Relaxed structures: BaSr3

One point defect at a time was put into BaSr3: Ba-on-Sr antisite (next to 4 Ba and 4 Sr); Ba vacancy; Ba interstitial. The perfect cell has 32 atoms. Its lattice was held, and the atoms relaxed.

BaSr3 (Fm-3m), relaxed in r2SCAN:
{"group": "Fm-3m", "cell": {"a": 9.748}, "sites": [["Ba", "4a", 0, 0, 0], ["Sr", "4b", 0, 0, 0.5], ["Sr", "8c", 0.25, 0.25, 0.25]]}

A neutral Ba-on-Sr antisite (next to 4 Ba and 4 Sr) in BaSr3 (Fm-3m), 32-atom cell, relaxed in r2SCAN:
{"group": "F-43m", "cell": {"a": 19.496}, "sites": [["Ba", "4a", 0, 0, 0], ["Ba", "16e", 0.125, 0.125, 0.625], ["Ba", "16e", 0.1252, 0.1252, 0.1252], ["Sr", "4b", 0, 0, 0.5], ["Sr", "4c", 0.25, 0.25, 0.25], ["Sr", "4d", 0.25, 0.25, 0.75], ["Sr", "16e", 0.1251, 0.1251, 0.3749], ["Sr", "16e", 0.1257, 0.1257, 0.8743], ["Sr", "24f", 0, 0, 0.2501], ["Sr", "24g", 0.0003, 0.25, 0.25]]}

A neutral Ba-on-Sr antisite (next to 4 Ba and 4 Sr) in BaSr3 (Fm-3m), 32-atom cell, relaxed in PBEsol:
{"group": "F-43m", "cell": {"a": 18.928}, "sites": [["Ba", "4d", 0.25, 0.25, 0.75], ["Ba", "16e", 0.1248, 0.1248, 0.8752], ["Ba", "16e", 0.125, 0.125, 0.375], ["Sr", "4a", 0, 0, 0], ["Sr", "4b", 0, 0, 0.5], ["Sr", "4c", 0.25, 0.25, 0.25], ["Sr", "16e", 0.1244, 0.1244, 0.6244], ["Sr", "16e", 0.125, 0.125, 0.125], ["Sr", "24f", 0, 0, 0.2498], ["Sr", "24g", 0, 0.25, 0.75]]}

A neutral Ba vacancy in BaSr3 (Fm-3m), 32-atom cell, relaxed in r2SCAN:
{"group": "Fm-3m", "cell": {"a": 19.496}, "sites": [["Ba", "4b", 0, 0, 0.5], ["Ba", "24d", 0, 0.25, 0.25], ["Sr", "8c", 0.25, 0.25, 0.25], ["Sr", "24e", 0, 0, 0.2587], ["Sr", "32f", 0.1192, 0.1192, 0.1192], ["Sr", "32f", 0.1259, 0.1259, 0.3741]]}

A neutral Ba vacancy in BaSr3 (Fm-3m), 32-atom cell, relaxed in PBEsol:
{"group": "Fm-3m", "cell": {"a": 18.928}, "sites": [["Ba", "4b", 0, 0, 0.5], ["Ba", "24d", 0, 0.25, 0.25], ["Sr", "8c", 0.25, 0.25, 0.25], ["Sr", "24e", 0, 0, 0.2583], ["Sr", "32f", 0.1191, 0.1191, 0.1191], ["Sr", "32f", 0.1259, 0.1259, 0.3741]]}

A neutral Ba interstitial in BaSr3 (Fm-3m), 32-atom cell, relaxed in r2SCAN:
{"group": "R-3m", "cell": {"a": 13.786, "c": 33.769}, "sites": [["Ba", "3a", 0, 0, 0], ["Ba", "6c", 0, 0, 0.4509], ["Ba", "9d", 0, 0.5, 0.5], ["Ba", "9e", 0, 0.5, 0], ["Sr", "6c", 0, 0, 0.1199], ["Sr", "6c", 0, 0, 0.2364], ["Sr", "6c", 0, 0, 0.3466], ["Sr", "18h", 0.0002, 0.5001, 0.128], ["Sr", "18h", 0.0029, 0.5014, 0.2538], ["Sr", "18h", 0.0043, 0.5021, 0.3777]]}

A neutral Ba interstitial in BaSr3 (Fm-3m), 32-atom cell, relaxed in PBEsol:
{"group": "R-3m", "cell": {"a": 13.384, "c": 32.784}, "sites": [["Ba", "3a", 0, 0, 0], ["Ba", "6c", 0, 0, 0.451], ["Ba", "9d", 0, 0.5, 0.5], ["Ba", "9e", 0, 0.5, 0], ["Sr", "6c", 0, 0, 0.1197], ["Sr", "6c", 0, 0, 0.2361], ["Sr", "6c", 0, 0, 0.3466], ["Sr", "18h", 0.0006, 0.5003, 0.1282], ["Sr", "18h", 0.0033, 0.5016, 0.2542], ["Sr", "18h", 0.0048, 0.5024, 0.3778]]}
